Relaxed structures: SnSiGe2

In SnSiGe2, one Sn atom in 8 (next to 4 Ge) was replaced by Al, In or Bi. All runs used one cell of 32 atoms, in which the atoms and the lattice relaxed.

SnSiGe2 (P3m1), relaxed in PBE (GPAW):
{"group": "P3m1", "cell": {"a": 4.179, "c": 13.704}, "sites": [["Ge", "1a", 0, 0, 0.1018], ["Ge", "1a", 0, 0, 0.6014], ["Ge", "1b", "1/3", "2/3", 0.8324], ["Ge", "1c", "2/3", "1/3", 0.1591], ["Si", "1b", "1/3", "2/3", 0.6541], ["Si", "1c", "2/3", "1/3", 0.3381], ["Sn", "1a", 0, 0, 0.4058], ["Sn", "1a", 0, 0, 0.9071]]}

Al substituting for Sn (next to 4 Ge) in SnSiGe2 (P3m1), 1 in 8, relaxed in PBE (GPAW):
{"group": "P3m1", "cell": {"a": 8.282, "c": 13.731}, "sites": [["Al", "1a", 0, 0, 0.0913], ["Ge", "1a", 0, 0, 0.3995], ["Ge", "1a", 0, 0, 0.9082], ["Ge", "1b", "1/3", "2/3", 0.8408], ["Ge", "1c", "2/3", "1/3", 0.1652], ["Ge", "3d", 0.0002, 0.5001, 0.3981], ["Ge", "3d", 0.1577, 0.3155, 0.1655], ["Ge", "3d", 0.3295, 0.1648, 0.8417], ["Ge", "3d", 0.5005, 0.0009, 0.9001], ["Si", "1b", "1/3", "2/3", 0.6629], ["Si", "1c", "2/3", "1/3", 0.3427], ["Si", "3d", 0.1664, 0.3328, 0.3425], ["Si", "3d", 0.3333, 0.1667, 0.6639], ["Sn", "1a", 0, 0, 0.5937], ["Sn", "3d", 0.0064, 0.5032, 0.094], ["Sn", "3d", 0.5002, 0.0003, 0.5929]]}

In substituting for Sn (next to 4 Ge) in SnSiGe2 (P3m1), 1 in 8, relaxed in PBE (GPAW):
{"group": "P3m1", "cell": {"a": 8.314, "c": 13.797}, "sites": [["Ge", "1a", 0, 0, 0.3998], ["Ge", "1a", 0, 0, 0.899], ["Ge", "1b", "1/3", "2/3", 0.8404], ["Ge", "1c", "2/3", "1/3", 0.1667], ["Ge", "3d", 0.164, 0.3281, 0.1691], ["Ge", "3d", 0.332, 0.166, 0.8394], ["Ge", "3d", 0.5001, 0.0003, 0.4], ["Ge", "3d", 0.5003, 0.0006, 0.8993], ["In", "1a", 0, 0, 0.0881], ["Si", "1b", "1/3", "2/3", 0.6624], ["Si", "1c", "2/3", "1/3", 0.344], ["Si", "3d", 0.1674, 0.3348, 0.3449], ["Si", "3d", 0.3341, 0.1671, 0.6622], ["Sn", "1a", 0, 0, 0.5942], ["Sn", "3d", 0.0035, 0.5018, 0.0933], ["Sn", "3d", 0.5, 0, 0.5937]]}

Bi substituting for Sn (next to 4 Ge) in SnSiGe2 (P3m1), 1 in 8, relaxed in PBE (GPAW):
{"group": "P3m1", "cell": {"a": 8.39, "c": 13.741}, "sites": [["Bi", "1a", 0, 0, 0.0946], ["Ge", "1a", 0, 0, 0.3977], ["Ge", "1a", 0, 0, 0.8904], ["Ge", "1b", "1/3", "2/3", 0.84], ["Ge", "1c", "2/3", "1/3", 0.1701], ["Ge", "3d", 0.0003, 0.5001, 0.3996], ["Ge", "3d", 0.0007, 0.5003, 0.8971], ["Ge", "3d", 0.1743, 0.3487, 0.1699], ["Ge", "3d", 0.3361, 0.168, 0.8397], ["Si", "1b", "1/3", "2/3", 0.6613], ["Si", "1c", "2/3", "1/3", 0.3483], ["Si", "3d", 0.1676, 0.3353, 0.348], ["Si", "3d", 0.3328, 0.1664, 0.6607], ["Sn", "1a", 0, 0, 0.5935], ["Sn", "3d", 0.0004, 0.5002, 0.5947], ["Sn", "3d", 0.5028, 0.0055, 0.0916]]}
